Relaxed structures: GaSbTe3

Sheets with different numbers of (0001) layers were taken from layered GaSbTe3, stacked as in the bulk. Each sheet stands free in vacuum, and its atoms and in-plane lattice relaxed.

A sheet of GaSbTe3 (R3m), 1 layer, unstable to distortion according to a learned potential, relaxed in PBE+D3(BJ) (VASP):
5
Lattice="4.1036 0 0 -2.0518 3.5539 0 0 0 20.0379" pbc="T T F"
Te 0 2.369 6.493
Sb 2.052 1.185 8.286
Te 0 0 10.287
Ga 0 2.369 12.165
Te 2.052 1.185 13.534

A sheet of GaSbTe3 (R3m), 2 layers, relaxed in PBE+D3(BJ) (VASP):
10
Lattice="4.1165 0 0 -2.0583 3.565 0 0 0 29.7369" pbc="T T F"
Te 0 2.377 6.483
Sb 2.058 1.188 8.265
Te 0 0 10.276
Ga 0 2.377 12.104
Te 2.058 1.188 13.508
Te 0 0 16.216
Sb 0 2.377 18.017
Te 2.058 1.188 20.007
Ga 0 0 21.89
Te 0 2.377 23.259

A sheet of GaSbTe3 (R3m), 3 layers, relaxed in PBE+D3(BJ) (VASP):
15
Lattice="4.1131 0 0 -2.0565 3.562 0 0 0 39.4359" pbc="T T F"
Te 0 2.375 6.439
Sb 2.057 1.187 8.227
Te 0 0 10.234
Ga 0 2.375 12.073
Te 2.057 1.187 13.478
Te 0 0 16.184
Sb 0 2.375 17.987
Te 2.057 1.187 19.992
Ga 0 0 21.833
Te 0 2.375 23.244
Te 2.057 1.187 25.948
Sb 0 0 27.755
Te 0 2.375 29.744
Ga 2.057 1.187 31.635
Te 0 0 33.005
